Relaxed structures: Sn2GeSi

One point defect at a time was put into Sn2GeSi: Si vacancy (next to 1 Ge and 3 Sn); Ge-on-Si antisite (next to 1 Ge and 3 Sn). The perfect cell has 32 atoms. Its lattice was held, and the atoms relaxed.

A neutral Si vacancy (next to 1 Ge and 3 Sn) in Sn2GeSi (P3m1), 32-atom cell, relaxed in r2SCAN:
{"group": "P3m1", "cell": {"a": 8.544, "c": 14.166}, "sites": [["Ge", "1a", 0, 0, 0.7027], ["Ge", "1c", "2/3", "1/3", 0.4052], ["Ge", "3d", 0.001, 0.5005, 0.6565], ["Ge", "3d", 0.1648, 0.3295, 0.41], ["Si", "1b", "1/3", "2/3", 0.3631], ["Si", "3d", 0.332, 0.166, 0.3572], ["Si", "3d", 0.5004, 0.0007, 0.8267], ["Sn", "1b", "1/3", "2/3", 0.1762], ["Sn", "1c", "2/3", "1/3", 0.089], ["Sn", "1c", "2/3", "1/3", 0.5927], ["Sn", "1c", "2/3", "1/3", 0.8889], ["Sn", "3d", 0.1576, 0.3152, 0.8797], ["Sn", "3d", 0.1579, 0.3159, 0.6001], ["Sn", "3d", 0.1681, 0.3363, 0.0818], ["Sn", "3d", 0.3284, 0.1642, 0.1722]]}

A neutral Si vacancy (next to 1 Ge and 3 Sn) in Sn2GeSi (P3m1), 32-atom cell, relaxed in PBEsol:
{"group": "P3m1", "cell": {"a": 8.506, "c": 14.124}, "sites": [["Ge", "1a", 0, 0, 0.7171], ["Ge", "1c", "2/3", "1/3", 0.4049], ["Ge", "3d", 0.0013, 0.5007, 0.6576], ["Ge", "3d", 0.1645, 0.329, 0.4101], ["Si", "1b", "1/3", "2/3", 0.364], ["Si", "3d", 0.0018, 0.5009, 0.8285], ["Si", "3d", 0.3319, 0.166, 0.3574], ["Sn", "1b", "1/3", "2/3", 0.1756], ["Sn", "1c", "2/3", "1/3", 0.0883], ["Sn", "1c", "2/3", "1/3", 0.5929], ["Sn", "1c", "2/3", "1/3", 0.888], ["Sn", "3d", 0.1511, 0.3022, 0.8752], ["Sn", "3d", 0.1555, 0.3109, 0.601], ["Sn", "3d", 0.1683, 0.3367, 0.0779], ["Sn", "3d", 0.3258, 0.1629, 0.1722]]}

A neutral Ge-on-Si antisite (next to 1 Ge and 3 Sn) in Sn2GeSi (P3m1), 32-atom cell, relaxed in r2SCAN:
{"group": "P3m1", "cell": {"a": 8.544, "c": 14.166}, "sites": [["Ge", "1a", 0, 0, 0.656], ["Ge", "1a", 0, 0, 0.8303], ["Ge", "1c", "2/3", "1/3", 0.406], ["Ge", "3d", 0, 0.5, 0.6588], ["Ge", "3d", 0.1669, 0.3338, 0.4057], ["Si", "1b", "1/3", "2/3", 0.3573], ["Si", "3d", 0.3333, 0.1667, 0.3574], ["Si", "3d", 0.5, 0.0001, 0.8299], ["Sn", "1b", "1/3", "2/3", 0.1738], ["Sn", "1c", "2/3", "1/3", 0.0898], ["Sn", "1c", "2/3", "1/3", 0.5935], ["Sn", "1c", "2/3", "1/3", 0.8914], ["Sn", "3d", 0.1669, 0.3337, 0.0904], ["Sn", "3d", 0.167, 0.334, 0.593], ["Sn", "3d", 0.1685, 0.337, 0.8922], ["Sn", "3d", 0.3335, 0.1668, 0.1733]]}

A neutral Ge-on-Si antisite (next to 1 Ge and 3 Sn) in Sn2GeSi (P3m1), 32-atom cell, relaxed in PBEsol:
{"group": "P3m1", "cell": {"a": 8.506, "c": 14.124}, "sites": [["Ge", "1a", 0, 0, 0.4053], ["Ge", "1b", "1/3", "2/3", 0.6554], ["Ge", "1b", "1/3", "2/3", 0.8299], ["Ge", "3d", 0.3333, 0.1666, 0.6585], ["Ge", "3d", 0.5002, 0.0005, 0.405], ["Si", "1c", "2/3", "1/3", 0.3588], ["Si", "3d", 0.1667, 0.3333, 0.3589], ["Si", "3d", 0.3332, 0.1666, 0.8297], ["Sn", "1a", 0, 0, 0.089], ["Sn", "1a", 0, 0, 0.5928], ["Sn", "1a", 0, 0, 0.8909], ["Sn", "1c", "2/3", "1/3", 0.1755], ["Sn", "3d", 0.1666, 0.3332, 0.175], ["Sn", "3d", 0.5003, 0.0005, 0.0895], ["Sn", "3d", 0.5004, 0.0009, 0.5924], ["Sn", "3d", 0.5019, 0.0039, 0.8917]]}
